Relaxed structures: LuH3O3

In LuH3O3, one Lu atom in 4 was replaced by Ti, Sr or La. All runs used one cell of 28 atoms, in which the atoms and the lattice relaxed.

Ti substituting for Lu in LuH3O3 (P63), 1 in 4, spin-polarized, relaxed in PBEsol (VASP):
{"group": "P3", "cell": {"a": 6.281, "c": 6.509}, "sites": [["H", "3d", 0.1317, 0.2972, 0.6266], ["H", "3d", 0.1318, 0.2972, 0.2001], ["H", "3d", 0.2696, 0.1319, 0.9131], ["H", "3d", 0.2947, 0.1861, 0.4134], ["Lu", "1b", "1/3", "2/3", 0.9136], ["Lu", "1c", "2/3", "1/3", 0.1664], ["Lu", "1c", "2/3", "1/3", 0.6609], ["O", "3d", 0.1002, 0.6904, 0.1824], ["O", "3d", 0.1002, 0.6905, 0.6451], ["O", "3d", 0.3881, 0.0984, 0.4137], ["O", "3d", 0.3982, 0.0873, 0.9137], ["Ti", "1b", "1/3", "2/3", 0.4136]]}

Sr substituting for Lu in LuH3O3 (P63), 1 in 4, spin-polarized, relaxed in PBEsol (VASP):
{"group": "P3", "cell": {"a": 6.229, "c": 7.0}, "sites": [["H", "3d", 0.1343, 0.2687, 0.6732], ["H", "3d", 0.1367, 0.2749, 0.1706], ["H", "3d", 0.2819, 0.1716, 0.4194], ["H", "3d", 0.2875, 0.1497, 0.9233], ["Lu", "1b", "1/3", "2/3", 0.9092], ["Lu", "1c", "2/3", "1/3", 0.1587], ["Lu", "1c", "2/3", "1/3", 0.6628], ["O", "3d", 0.0719, 0.6891, 0.1346], ["O", "3d", 0.0729, 0.687, 0.6779], ["O", "3d", 0.3907, 0.1011, 0.4066], ["O", "3d", 0.4028, 0.0863, 0.9071], ["Sr", "1b", "1/3", "2/3", 0.4093]]}

La substituting for Lu in LuH3O3 (P63), 1 in 4, relaxed in PBEsol (VASP):
{"group": "P3", "cell": {"a": 6.229, "c": 7.034}, "sites": [["H", "3d", 0.1325, 0.2714, 0.6936], ["H", "3d", 0.1353, 0.2717, 0.1629], ["H", "3d", 0.2802, 0.1534, 0.4299], ["H", "3d", 0.2903, 0.1522, 0.9265], ["La", "1b", "1/3", "2/3", 0.4062], ["Lu", "1b", "1/3", "2/3", 0.9055], ["Lu", "1c", "2/3", "1/3", 0.1546], ["Lu", "1c", "2/3", "1/3", 0.6632], ["O", "3d", 0.0756, 0.6897, 0.1342], ["O", "3d", 0.0776, 0.6919, 0.6659], ["O", "3d", 0.3975, 0.0963, 0.4019], ["O", "3d", 0.4003, 0.0848, 0.9015]]}
